Relaxed structures: In3Ga2AlAs6

One point defect at a time was put into In3Ga2AlAs6: As-on-Ga antisite (site 1 of 2); In vacancy (site 1 of 3); Ga interstitial. The perfect cell has 24 atoms. Its lattice was held, and the atoms relaxed.

In3Ga2AlAs6 (Pm), relaxed in r2SCAN+D4:
{"group": "Pm", "cell": {"a": 7.184, "b": 4.15, "c": 10.178, "beta": 90.03}, "sites": [["Al", "1a", 0.333, 0, 0.6611], ["As", "1a", 0.0153, 0, 0.7481], ["As", "1a", 0.3337, 0, 0.4181], ["As", "1a", 0.6644, 0, 0.0925], ["As", "1b", 0.1696, 0.5, 0.1009], ["As", "1b", 0.4849, 0.5, 0.7393], ["As", "1b", 0.8326, 0.5, 0.4033], ["Ga", "1a", 0.6638, 0, 0.3329], ["Ga", "1b", 0.1693, 0.5, 0.3398], ["In", "1a", 0.0029, 0, 0.0061], ["In", "1b", 0.4975, 0.5, 0.9974], ["In", "1b", 0.8332, 0.5, 0.6606]]}

A neutral As-on-Ga antisite (site 1 of 2) in In3Ga2AlAs6 (Pm), 24-atom cell, relaxed in r2SCAN:
24
Lattice="0 -8.3286 0 -7.2117 4.1643 0.0017 0.0023 4.1643 -10.2178" pbc="T T T"
In -3.619 2.082 -10.199
In -7.205 4.188 -10.172
In -7.205 8.305 -10.172
As -2.423 -0.013 -9.273
As -2.423 4.177 -9.273
As -6.021 2.082 -9.201
As -5.98 6.246 -9.196
Ga -5.988 -2.082 -6.757
Ga -2.425 0.002 -6.827
Ga -2.425 4.162 -6.827
As -6.002 2.082 -6.692
As -1.318 -2.082 -6.089
As -1.205 2.082 -6.11
As -4.733 -0.121 -5.923
As -4.733 4.285 -5.923
Al -4.792 -4.143 -3.454
In -1.21 -2.082 -3.464
Al -4.792 -0.022 -3.454
In -1.2 2.082 -3.483
As -3.712 2.082 -2.688
As -3.705 -2.082 -2.608
As -7.094 -0.002 -2.592
As -7.094 4.166 -2.592
In -3.628 2.082 -0.054

A neutral As-on-Ga antisite (site 1 of 2) in In3Ga2AlAs6 (Pm), 24-atom cell, relaxed in PBEsol:
24
Lattice="0 -8.3135 0 -7.193 4.1568 0.0033 0.0047 4.1568 -10.1943" pbc="T T T"
In -3.606 2.078 -10.173
In -7.176 -0.006 -10.133
In -7.176 4.163 -10.133
As -2.415 -0.019 -9.262
As -2.415 4.176 -9.262
As -5.957 6.235 -9.198
As -5.987 2.078 -9.118
Ga -5.983 -2.078 -6.767
Ga -2.408 0.007 -6.819
Ga -2.408 4.15 -6.819
As -5.988 2.078 -6.618
As -1.323 -2.078 -6.057
As -1.2 2.078 -6.113
As -4.728 -0.117 -5.929
As -4.728 4.274 -5.929
Al -4.786 -4.134 -3.451
Al -4.786 -0.023 -3.451
In -1.192 2.078 -3.491
In -1.204 -2.078 -3.432
As -3.699 2.078 -2.702
As -3.701 -2.078 -2.598
As -7.079 -0.012 -2.57
As -7.079 4.168 -2.57
In -3.614 2.078 -0.078

A neutral As-on-Ga antisite (site 1 of 2) in In3Ga2AlAs6 (Pm), 24-atom cell, relaxed in r2SCAN+D4:
24
Lattice="0 -8.3 0 -7.1844 4.15 0.0018 0.0026 4.15 -10.1785" pbc="T T T"
In -3.606 2.075 -10.158
In -7.177 4.172 -10.133
In -7.177 8.278 -10.133
As -2.414 -0.014 -9.237
As -5.998 2.075 -9.157
As -2.414 4.164 -9.237
As -5.956 6.225 -9.162
Ga -2.416 0.003 -6.801
Ga -2.416 4.147 -6.801
Ga -5.966 -2.075 -6.732
As -5.978 2.075 -6.657
As -1.314 -2.075 -6.066
As -1.2 2.075 -6.09
As -4.714 -0.123 -5.901
As -4.714 4.273 -5.901
In -1.206 -2.075 -3.45
In -1.195 2.075 -3.472
Al -4.773 -4.128 -3.442
Al -4.773 -0.022 -3.442
As -3.699 2.075 -2.682
As -3.692 -2.075 -2.596
As -7.067 -0.002 -2.582
As -7.067 4.152 -2.582
In -3.613 2.075 -0.059

A neutral In vacancy (site 1 of 3) in In3Ga2AlAs6 (Pm), 24-atom cell, relaxed in r2SCAN:
23
Lattice="0 -8.3286 0 -7.2117 4.1643 0.0017 0.0023 4.1643 -10.2178" pbc="T T T"
In -3.674 2.123 -10.186
In -3.674 6.205 -10.186
In -7.129 4.164 -10.102
As -2.419 0 -9.277
As -6.158 1.826 -9.292
As -2.21 4.164 -9.315
As -6.158 6.502 -9.292
Ga -2.416 4.164 -6.852
Ga -5.999 -2.06 -6.843
Ga -2.425 0 -6.808
Ga -5.999 2.06 -6.843
As -1.197 -2.08 -6.076
As -1.197 2.08 -6.076
As -4.825 4.164 -6.007
As -4.811 0 -5.948
Al -4.821 4.164 -3.46
In -1.152 -2.032 -3.4
Al -4.797 0 -3.446
In -1.152 2.032 -3.4
As -3.69 -2.085 -2.648
As -3.69 2.085 -2.648
As -7.09 0 -2.547
As -7.053 4.164 -2.432

A neutral In vacancy (site 1 of 3) in In3Ga2AlAs6 (Pm), 24-atom cell, relaxed in PBEsol:
23
Lattice="0 -8.3135 0 -7.193 4.1568 0.0033 0.0047 4.1568 -10.1943" pbc="T T T"
In -3.672 2.148 -10.148
In -7.083 4.157 -10.062
In -3.672 6.166 -10.148
As -2.413 0 -9.265
As -6.181 1.751 -9.308
As -2.11 4.157 -9.318
As -6.181 6.562 -9.308
Ga -5.987 -2.054 -6.852
Ga -5.987 2.054 -6.852
Ga -2.409 4.157 -6.851
Ga -2.417 0 -6.796
As -1.188 -2.077 -6.054
As -1.188 2.077 -6.054
As -4.817 4.157 -6.014
As -4.801 0 -5.947
Al -4.839 4.157 -3.461
In -1.14 -1.991 -3.382
Al -4.785 0 -3.443
In -1.14 1.991 -3.382
As -3.677 -2.085 -2.637
As -3.677 2.085 -2.637
As -7.08 0 -2.536
As -7.017 4.157 -2.281

A neutral In vacancy (site 1 of 3) in In3Ga2AlAs6 (Pm), 24-atom cell, relaxed in r2SCAN+D4:
23
Lattice="0 -8.3 0 -7.1844 4.15 0.0018 0.0026 4.15 -10.1785" pbc="T T T"
In -3.661 2.126 -10.144
In -7.097 4.15 -10.06
In -3.661 6.174 -10.144
As -6.147 1.8 -9.269
As -2.168 4.15 -9.287
As -6.147 6.5 -9.269
As -2.412 0 -9.244
Ga -5.98 -2.051 -6.822
Ga -2.417 0 -6.783
Ga -5.98 2.051 -6.822
Ga -2.408 4.15 -6.829
As -1.193 -2.072 -6.05
As -1.193 2.072 -6.05
As -4.811 4.15 -5.992
As -4.795 0 -5.929
In -1.143 -2.013 -3.381
Al -4.778 0 -3.436
In -1.143 2.013 -3.381
Al -4.81 4.15 -3.448
As -3.675 -2.079 -2.64
As -3.675 2.079 -2.64
As -7.064 0 -2.538
As -7.018 4.15 -2.374

A neutral Ga interstitial in In3Ga2AlAs6 (Pm), 24-atom cell, relaxed in r2SCAN:
25
Lattice="0 -8.3286 0 -7.2117 4.1643 0.0017 0.0023 4.1643 -10.2178" pbc="T T T"
In -7.143 -0.05 -10.103
In -7.143 4.048 -10.103
As -2.381 -0.087 -9.247
As -2.381 4.084 -9.247
As -5.954 6.163 -9.182
As -5.923 1.999 -9.114
Ga -3.558 -2.165 -7.657
Ga -2.333 -0.04 -6.704
Ga -5.933 1.999 -6.672
Ga -2.333 4.037 -6.704
Ga -6.018 6.163 -6.673
As -1.099 -2.165 -6.008
As -1.156 1.999 -6.006
As -4.787 -0.064 -5.899
As -4.787 4.062 -5.899
In -1.153 -2.165 -3.397
Al -4.787 -0.112 -3.446
In -1.097 1.999 -3.394
Al -4.787 4.11 -3.446
As -3.662 1.999 -2.805
As -3.673 -2.165 -2.643
As -7.045 -0.072 -2.51
As -7.045 4.07 -2.51
In -3.59 1.999 -0.236
In -3.588 -2.165 -0.01

A neutral Ga interstitial in In3Ga2AlAs6 (Pm), 24-atom cell, relaxed in PBEsol:
25
Lattice="0 -8.3135 0 -7.193 4.1568 0.0033 0.0047 4.1568 -10.1943" pbc="T T T"
In -7.127 -0.048 -10.07
In -7.127 4.039 -10.07
As -2.382 -0.096 -9.22
As -2.382 4.087 -9.22
As -5.933 6.152 -9.163
As -5.905 1.995 -9.088
Ga -3.547 -2.162 -7.659
Ga -2.322 -0.033 -6.681
Ga -2.322 4.024 -6.681
Ga -6.005 6.152 -6.66
Ga -5.914 1.995 -6.647
As -1.105 -2.162 -6
As -1.148 1.995 -5.976
As -4.766 -0.075 -5.894
As -4.766 4.065 -5.894
In -1.151 -2.162 -3.394
Al -4.775 -0.121 -3.439
In -1.081 1.995 -3.371
Al -4.775 4.112 -3.439
As -3.648 1.995 -2.831
As -3.656 -2.162 -2.623
As -7.028 -0.065 -2.493
As -7.028 4.055 -2.493
In -3.587 1.995 -0.265
In -3.578 -2.162 -0.001

A neutral Ga interstitial in In3Ga2AlAs6 (Pm), 24-atom cell, relaxed in r2SCAN+D4:
25
Lattice="0 -8.3 0 -7.1844 4.15 0.0018 0.0026 4.15 -10.1785" pbc="T T T"
In -7.116 -0.048 -10.061
In -7.116 4.032 -10.061
As -2.374 -0.088 -9.21
As -2.374 4.072 -9.21
As -5.897 1.992 -9.075
As -5.931 6.142 -9.147
Ga -3.546 -2.158 -7.629
Ga -2.325 -0.04 -6.675
Ga -2.325 4.024 -6.675
Ga -5.909 1.992 -6.642
Ga -5.996 6.142 -6.648
As -1.094 -2.158 -5.985
As -1.153 1.992 -5.985
As -4.77 -0.065 -5.877
As -4.77 4.049 -5.877
In -1.146 -2.158 -3.383
Al -4.769 -0.114 -3.434
In -1.092 1.992 -3.383
Al -4.769 4.098 -3.434
As -3.649 1.992 -2.803
As -3.657 -2.158 -2.634
As -7.018 -0.073 -2.497
As -7.018 4.057 -2.497
In -3.576 1.992 -0.242
In -3.572 -2.158 -0.013
